Relaxed structures: Mg2SnBr6

Biaxial strain was applied to a sheet of Mg2SnBr6 in its plane. Positive strain is tensile. Only the atoms relaxed in the strained cells.

A sheet of Mg2SnBr6, relaxed in PBE (VASP):
9
Lattice="3.9975 0 0 -1.9987 10.6893 0 0 0 16.2705" pbc="T T F"
Br 0 5.666 6.496
Br 1.999 9.778 6.614
Br 1.999 2.391 6.651
Mg 1.999 0.158 8.142
Mg 0 3.509 8.128
Sn 1.999 7.179 8.135
Br 0 1.277 9.619
Br 1.999 4.579 9.656
Br 0 8.691 9.775

A sheet of Mg2SnBr6, -3% biaxial strain in its plane, relaxed in PBE (VASP):
9
Lattice="3.8776 0 0 -1.9388 10.3688 0 0 0 16.2705" pbc="T T F"
Br 0 5.508 6.415
Br 1.939 2.317 6.615
Br 1.939 9.481 6.57
Mg 0 3.42 8.111
Sn 1.939 6.963 8.135
Mg 1.939 0.138 8.159
Br 0 1.241 9.656
Br 1.939 4.445 9.7
Br 0 8.419 9.856

A sheet of Mg2SnBr6, -1.5% biaxial strain in its plane, relaxed in PBE (VASP):
9
Lattice="3.9375 0 0 -1.9688 10.5292 0 0 0 16.2705" pbc="T T F"
Br 0 5.586 6.455
Br 1.969 2.354 6.633
Br 1.969 9.63 6.593
Mg 0 3.464 8.119
Sn 1.969 7.071 8.135
Mg 1.969 0.149 8.151
Br 0 1.259 9.638
Br 1.969 4.512 9.678
Br 0 8.556 9.815

A sheet of Mg2SnBr6, +1.5% biaxial strain in its plane, relaxed in PBE (VASP):
9
Lattice="4.0575 0 0 -2.0287 10.8499 0 0 0 16.2705" pbc="T T F"
Br 0 5.749 6.536
Br 2.029 9.926 6.635
Br 2.029 2.427 6.671
Mg 2.029 0.167 8.133
Mg 0 3.555 8.138
Sn 2.029 7.286 8.135
Br 0 1.296 9.6
Br 2.029 4.646 9.636
Br 0 8.824 9.734

A sheet of Mg2SnBr6, +3% biaxial strain in its plane, relaxed in PBE (VASP):
9
Lattice="4.1174 0 0 -2.0587 11.0102 0 0 0 16.2705" pbc="T T F"
Br 0 5.833 6.576
Br 2.059 2.464 6.69
Br 2.059 10.074 6.654
Mg 2.059 0.176 8.122
Mg 0 3.602 8.148
Sn 2.059 7.394 8.135
Br 0 1.314 9.58
Br 2.059 4.714 9.616
Br 0 8.955 9.694
